Monoclinic SnVN2F2 from first principles

This crystal was built from HfTiN2F2 (Pm; itself made from TiO2 by substitution) by replacing Ti by V, then replacing Hf by Sn.

PBEsol: plane-wave DFT, gave the structure
PET-OMat-S: machine-learned potential, relaxed for itself
r2SCAN: meta-GGA DFT, at the PBEsol geometry

Computing times, on virtual CPUs of a shared Intel Xeon (Granite Rapids) server
Method | k-points | One run
PBEsol | 8×12×8 | 2.3 min on 4 CPUs
r2SCAN | 8×12×8 | 1.7 min on 4 CPUs
HSE03 | 5×7×5 | 5 min on 2 CPUs
PET-OMat-S | n/a | under 1 s on 1 CPU
One run is the wall time to compute the 6-atom cell from scratch, at fixed geometry with those k-points, plus any analysis of its bands, orbitals and charges, which differs between methods.

The density of states is a broadened average over interpolated bands, and can be 20% or more from the value at the Fermi level itself. The orbitals' densities at the program's own Fermi level add up to more than the PBEsol density of states. Two such values in three are over 10% too low, and some by half. Bulk SnVN2F2 was computed with parallel spins. At its relaxed geometry under PBEsol, the lower of two antiparallel starts ends about 20 meV per magnetic atom higher, and no other order was tried.

data_SnVN2F2
_symmetry_space_group_name_H-M 'Pm'
_symmetry_Int_Tables_number 6
_cell_length_a 4.773
_cell_length_b 3.165
_cell_length_c 4.887
_cell_angle_alpha 90
_cell_angle_beta 90.88
_cell_angle_gamma 90
loop_
_atom_site_label
_atom_site_fract_x
_atom_site_fract_y
_atom_site_fract_z
N1 0.32 0.5 0.3338
N2 0.1969 0 0.7748
F1 0.7938 0 0.1908
F2 0.6955 0.5 0.7011
V1 0.4394 0 0.504
Sn1 0.0545 0.5 0.9955

Property | Method and value
Band gap (eV) | PBEsol gives 0.00, r2SCAN gives 0.19
Formation energy (eV/atom) | PBEsol gives −1.205
Spin moment per atom (μB) | PBEsol gives 0.17, r2SCAN gives 0.17
Volume per atom (Å³) | PBEsol gives 12.31, PET-OMat-S gives 12.31
Bulk modulus (GPa) | PET-OMat-S gives 163
Density of states at E_F (states/eV per atom) | PBEsol gives 0.12

It has no band gap in PBEsol, and the states at the Fermi level are mainly V d.

At 0 K, PET-OMat-S finds no imaginary vibration in a supercell of 48 atoms.